Relaxed structures: TiNbAlC

One point defect at a time was put into TiNbAlC: C vacancy; Ti vacancy; He interstitial. The perfect cell has 32 atoms. Its lattice was held, and the atoms relaxed.

A neutral C vacancy in TiNbAlC (P-6m2), 32-atom cell, relaxed in r2SCAN (VASP):
{"group": "P3m1", "cell": {"a": 6.137, "c": 13.871}, "sites": [["Al", "1b", "1/3", "2/3", 0], ["Al", "1c", "2/3", "1/3", 0.4993], ["Al", "3d", 0.1659, 0.3318, 0.5004], ["Al", "3d", 0.3354, 0.1677, 0.0001], ["C", "1a", 0, 0, 0.2554], ["C", "3d", 0, 0.5, 0.2561], ["C", "3d", 0.0011, 0.5005, 0.7444], ["Nb", "1c", "2/3", "1/3", 0.1635], ["Nb", "1c", "2/3", "1/3", 0.8358], ["Nb", "3d", 0.1668, 0.3336, 0.1626], ["Nb", "3d", 0.1688, 0.3377, 0.8387], ["Ti", "1b", "1/3", "2/3", 0.3372], ["Ti", "1b", "1/3", "2/3", 0.6629], ["Ti", "3d", 0.3326, 0.1663, 0.3378], ["Ti", "3d", 0.3432, 0.1716, 0.6604]]}

A neutral C vacancy in TiNbAlC (P-6m2), 32-atom cell, relaxed in PBEsol (VASP):
{"group": "P3m1", "cell": {"a": 6.103, "c": 13.797}, "sites": [["Al", "1b", "1/3", "2/3", 0.9997], ["Al", "1c", "2/3", "1/3", 0.4996], ["Al", "3d", 0.166, 0.3321, 0.5004], ["Al", "3d", 0.3348, 0.1674, 0], ["C", "1a", 0, 0, 0.2553], ["C", "3d", 0, 0.5, 0.2559], ["C", "3d", 0.0011, 0.5005, 0.7446], ["Nb", "1c", "2/3", "1/3", 0.164], ["Nb", "1c", "2/3", "1/3", 0.8354], ["Nb", "3d", 0.1668, 0.3337, 0.1632], ["Nb", "3d", 0.1685, 0.3371, 0.8379], ["Ti", "1b", "1/3", "2/3", 0.3369], ["Ti", "1b", "1/3", "2/3", 0.663], ["Ti", "3d", 0.3327, 0.1663, 0.3374], ["Ti", "3d", 0.3429, 0.1715, 0.661]]}

A neutral Ti vacancy in TiNbAlC (P-6m2), 32-atom cell, relaxed in r2SCAN (VASP):
{"group": "P3m1", "cell": {"a": 6.137, "c": 13.871}, "sites": [["Al", "1a", 0, 0, 0.0015], ["Al", "1b", "1/3", "2/3", 0.4988], ["Al", "3d", 0.3267, 0.1633, 0.498], ["Al", "3d", 0.5031, 0.0061, 0.0015], ["C", "1c", "2/3", "1/3", 0.2573], ["C", "1c", "2/3", "1/3", 0.7452], ["C", "3d", 0.1671, 0.3341, 0.7451], ["C", "3d", 0.1724, 0.3448, 0.2509], ["Nb", "1b", "1/3", "2/3", 0.1596], ["Nb", "1b", "1/3", "2/3", 0.8394], ["Nb", "3d", 0.328, 0.164, 0.1668], ["Nb", "3d", 0.3333, 0.1667, 0.8381], ["Ti", "1a", 0, 0, 0.6634], ["Ti", "3d", 0.0002, 0.5001, 0.6634], ["Ti", "3d", 0.0033, 0.5017, 0.3353]]}

A neutral Ti vacancy in TiNbAlC (P-6m2), 32-atom cell, relaxed in PBEsol (VASP):
{"group": "P3m1", "cell": {"a": 6.103, "c": 13.797}, "sites": [["Al", "1b", "1/3", "2/3", 0.0014], ["Al", "1c", "2/3", "1/3", 0.4986], ["Al", "3d", 0.1697, 0.3394, 0.498], ["Al", "3d", 0.3283, 0.1642, 0.0015], ["C", "1a", 0, 0, 0.257], ["C", "1a", 0, 0, 0.7452], ["C", "3d", 0.5004, 0.0007, 0.7452], ["C", "3d", 0.5046, 0.0092, 0.2519], ["Nb", "1c", "2/3", "1/3", 0.1604], ["Nb", "1c", "2/3", "1/3", 0.8385], ["Nb", "3d", 0.1666, 0.3333, 0.8374], ["Nb", "3d", 0.1689, 0.3379, 0.1671], ["Ti", "1b", "1/3", "2/3", 0.6635], ["Ti", "3d", 0.3337, 0.1668, 0.6634], ["Ti", "3d", 0.3369, 0.1685, 0.335]]}

A neutral He interstitial in TiNbAlC (P-6m2), 32-atom cell, relaxed in r2SCAN (VASP):
{"group": "P3m1", "cell": {"a": 6.137, "c": 13.871}, "sites": [["Al", "1a", 0, 0, 0.4959], ["Al", "1c", "2/3", "1/3", 0.9971], ["Al", "3d", 0.1668, 0.3336, 0.9969], ["Al", "3d", 0.5193, 0.0387, 0.5029], ["C", "1b", "1/3", "2/3", 0.2524], ["C", "1b", "1/3", "2/3", 0.7408], ["C", "3d", 0.3315, 0.1658, 0.7431], ["C", "3d", 0.3331, 0.1665, 0.2508], ["He", "1b", "1/3", "2/3", 0.4212], ["Nb", "1a", 0, 0, 0.158], ["Nb", "1a", 0, 0, 0.8351], ["Nb", "3d", 0.0008, 0.5004, 0.1582], ["Nb", "3d", 0.0012, 0.5006, 0.8353], ["Ti", "1c", "2/3", "1/3", 0.3322], ["Ti", "1c", "2/3", "1/3", 0.6656], ["Ti", "3d", 0.1633, 0.3267, 0.3333], ["Ti", "3d", 0.1663, 0.3325, 0.659]]}

A neutral He interstitial in TiNbAlC (P-6m2), 32-atom cell, relaxed in PBEsol (VASP):
{"group": "P3m1", "cell": {"a": 6.103, "c": 13.797}, "sites": [["Al", "1a", 0, 0, 0.4964], ["Al", "1c", "2/3", "1/3", 0.9971], ["Al", "3d", 0.1667, 0.3333, 0.997], ["Al", "3d", 0.5169, 0.0338, 0.5031], ["C", "1b", "1/3", "2/3", 0.2509], ["C", "1b", "1/3", "2/3", 0.7413], ["C", "3d", 0.3319, 0.1659, 0.7433], ["C", "3d", 0.3335, 0.1668, 0.251], ["He", "1b", "1/3", "2/3", 0.4174], ["Nb", "1a", 0, 0, 0.159], ["Nb", "1a", 0, 0, 0.8346], ["Nb", "3d", 0.0003, 0.5002, 0.1589], ["Nb", "3d", 0.001, 0.5005, 0.8348], ["Ti", "1c", "2/3", "1/3", 0.3326], ["Ti", "1c", "2/3", "1/3", 0.6652], ["Ti", "3d", 0.1642, 0.3284, 0.3331], ["Ti", "3d", 0.1664, 0.3328, 0.6596]]}
